Relaxed structures: NiGe

In NiGe, one Ni atom in 16 was replaced by Fe, Cu or Pt. All runs used one cell of 32 atoms, in which the atoms and the lattice relaxed.

NiGe (P4/nmm), relaxed in r2SCAN:
{"group": "P4/nmm", "origin": 2, "cell": {"a": 3.292, "c": 4.781}, "sites": [["Ge", "2c", 0.25, 0.25, 0.6669], ["Ni", "2c", 0.25, 0.25, 0.1576]]}

NiGe (P4/nmm), relaxed in PBEsol:
{"group": "P4/nmm", "origin": 2, "cell": {"a": 3.263, "c": 4.799}, "sites": [["Ge", "2c", 0.25, 0.25, 0.6668], ["Ni", "2c", 0.25, 0.25, 0.1561]]}

NiGe (P4/nmm), relaxed in HSE06:
{"group": "P4/nmm", "origin": 2, "cell": {"a": 3.273, "c": 4.795}, "sites": [["Ge", "2c", 0.25, 0.25, 0.667], ["Ni", "2c", 0.25, 0.25, 0.1564]]}

Fe substituting for Ni in NiGe (P4/nmm), 1 in 16, relaxed in r2SCAN:
{"group": "I4mm", "cell": {"a": 9.284, "c": 9.579}, "sites": [["Fe", "2a", 0, 0, 0.9549], ["Ge", "2a", 0, 0, 0.2081], ["Ge", "2a", 0, 0, 0.7127], ["Ge", "4b", 0, 0.5, 0.2073], ["Ge", "8c", 0.2497, 0.2497, 0.2085], ["Ge", "8d", 0, 0.244, 0.0406], ["Ge", "8d", 0, 0.251, 0.542], ["Ni", "2a", 0, 0, 0.4551], ["Ni", "4b", 0, 0.5, 0.4549], ["Ni", "8c", 0.2496, 0.2496, 0.4533], ["Ni", "8d", 0, 0.2515, 0.2972], ["Ni", "8d", 0, 0.2541, 0.7946]]}

Fe substituting for Ni in NiGe (P4/nmm), 1 in 16, relaxed in PBEsol:
{"group": "I4mm", "cell": {"a": 9.207, "c": 9.615}, "sites": [["Fe", "2a", 0, 0, 0.9548], ["Ge", "2a", 0, 0, 0.2081], ["Ge", "2a", 0, 0, 0.7127], ["Ge", "4b", 0, 0.5, 0.2072], ["Ge", "8c", 0.2496, 0.2496, 0.2085], ["Ge", "8d", 0, 0.2448, 0.0406], ["Ge", "8d", 0, 0.2507, 0.542], ["Ni", "2a", 0, 0, 0.4541], ["Ni", "4b", 0, 0.5, 0.454], ["Ni", "8c", 0.2499, 0.2499, 0.9527], ["Ni", "8d", 0, 0.2514, 0.298], ["Ni", "8d", 0, 0.2538, 0.7952]]}

Fe substituting for Ni in NiGe (P4/nmm), 1 in 16, relaxed in HSE06:
{"group": "I4mm", "cell": {"a": 9.227, "c": 9.604}, "sites": [["Fe", "2a", 0, 0, 0.9541], ["Ge", "2a", 0, 0, 0.207], ["Ge", "2a", 0, 0, 0.7138], ["Ge", "4b", 0, 0.5, 0.2074], ["Ge", "8c", 0.2494, 0.2494, 0.2086], ["Ge", "8d", 0, 0.2438, 0.0401], ["Ge", "8d", 0, 0.251, 0.5422], ["Ni", "2a", 0, 0, 0.4543], ["Ni", "4b", 0, 0.5, 0.4546], ["Ni", "8c", 0.2488, 0.2488, 0.4526], ["Ni", "8d", 0, 0.2508, 0.298], ["Ni", "8d", 0, 0.2539, 0.7954]]}

Cu substituting for Ni in NiGe (P4/nmm), 1 in 16, relaxed in r2SCAN:
{"group": "I4mm", "cell": {"a": 9.342, "c": 9.573}, "sites": [["Cu", "2a", 0, 0, 0.9483], ["Ge", "2a", 0, 0, 0.2083], ["Ge", "2a", 0, 0, 0.7011], ["Ge", "4b", 0, 0.5, 0.2091], ["Ge", "8c", 0.2496, 0.2496, 0.7092], ["Ge", "8d", 0, 0.2499, 0.5412], ["Ge", "8d", 0, 0.2564, 0.0433], ["Ni", "2a", 0, 0, 0.4518], ["Ni", "4b", 0, 0.5, 0.4533], ["Ni", "8c", 0.2494, 0.2494, 0.9547], ["Ni", "8d", 0, 0.2477, 0.7971], ["Ni", "8d", 0, 0.2498, 0.2959]]}

Cu substituting for Ni in NiGe (P4/nmm), 1 in 16, relaxed in PBEsol:
{"group": "I4mm", "cell": {"a": 9.259, "c": 9.607}, "sites": [["Cu", "2a", 0, 0, 0.9474], ["Ge", "2a", 0, 0, 0.2081], ["Ge", "2a", 0, 0, 0.701], ["Ge", "4b", 0, 0.5, 0.2092], ["Ge", "8c", 0.2496, 0.2496, 0.709], ["Ge", "8d", 0, 0.25, 0.5412], ["Ge", "8d", 0, 0.2557, 0.0435], ["Ni", "2a", 0, 0, 0.4512], ["Ni", "4b", 0, 0.5, 0.4527], ["Ni", "8c", 0.2495, 0.2495, 0.9539], ["Ni", "8d", 0, 0.2477, 0.7979], ["Ni", "8d", 0, 0.2497, 0.2966]]}

Cu substituting for Ni in NiGe (P4/nmm), 1 in 16, relaxed in HSE06:
{"group": "I4mm", "cell": {"a": 9.29, "c": 9.601}, "sites": [["Cu", "2a", 0, 0, 0.9465], ["Ge", "2a", 0, 0, 0.2083], ["Ge", "2a", 0, 0, 0.6998], ["Ge", "4b", 0, 0.5, 0.2091], ["Ge", "8c", 0.2495, 0.2495, 0.7094], ["Ge", "8d", 0, 0.25, 0.5411], ["Ge", "8d", 0, 0.2569, 0.0439], ["Ni", "2a", 0, 0, 0.4509], ["Ni", "4b", 0, 0.5, 0.4525], ["Ni", "8c", 0.2493, 0.2493, 0.9543], ["Ni", "8d", 0, 0.2478, 0.7977], ["Ni", "8d", 0, 0.25, 0.2965]]}

Pt substituting for Ni in NiGe (P4/nmm), 1 in 16, relaxed in r2SCAN:
{"group": "I4mm", "cell": {"a": 9.368, "c": 9.608}, "sites": [["Ge", "2a", 0, 0, 0.2153], ["Ge", "2a", 0, 0, 0.7005], ["Ge", "4b", 0, 0.5, 0.2098], ["Ge", "8c", 0.2491, 0.2491, 0.2085], ["Ge", "8d", 0, 0.2506, 0.5415], ["Ge", "8d", 0, 0.2573, 0.0424], ["Ni", "2a", 0, 0, 0.4546], ["Ni", "4b", 0, 0.5, 0.4539], ["Ni", "8c", 0.2484, 0.2484, 0.4541], ["Ni", "8d", 0, 0.2498, 0.2966], ["Ni", "8d", 0, 0.2543, 0.7944], ["Pt", "2a", 0, 0, 0.9525]]}

Pt substituting for Ni in NiGe (P4/nmm), 1 in 16, relaxed in PBEsol:
{"group": "I4mm", "cell": {"a": 9.285, "c": 9.643}, "sites": [["Ge", "2a", 0, 0, 0.2147], ["Ge", "2a", 0, 0, 0.7002], ["Ge", "4b", 0, 0.5, 0.2098], ["Ge", "8c", 0.2493, 0.2493, 0.2085], ["Ge", "8d", 0, 0.2507, 0.5415], ["Ge", "8d", 0, 0.2573, 0.0427], ["Ni", "2a", 0, 0, 0.4538], ["Ni", "4b", 0, 0.5, 0.453], ["Ni", "8c", 0.2487, 0.2487, 0.4534], ["Ni", "8d", 0, 0.2499, 0.2975], ["Ni", "8d", 0, 0.254, 0.7951], ["Pt", "2a", 0, 0, 0.9514]]}

Pt substituting for Ni in NiGe (P4/nmm), 1 in 16, relaxed in HSE06:
{"group": "I4mm", "cell": {"a": 9.311, "c": 9.635}, "sites": [["Ge", "2a", 0, 0, 0.2148], ["Ge", "2a", 0, 0, 0.7004], ["Ge", "4b", 0, 0.5, 0.21], ["Ge", "8c", 0.249, 0.249, 0.2084], ["Ge", "8d", 0, 0.2508, 0.5415], ["Ge", "8d", 0, 0.2571, 0.0425], ["Ni", "2a", 0, 0, 0.454], ["Ni", "4b", 0, 0.5, 0.4534], ["Ni", "8c", 0.2487, 0.2487, 0.4533], ["Ni", "8d", 0, 0.2498, 0.2975], ["Ni", "8d", 0, 0.2541, 0.7949], ["Pt", "2a", 0, 0, 0.9514]]}
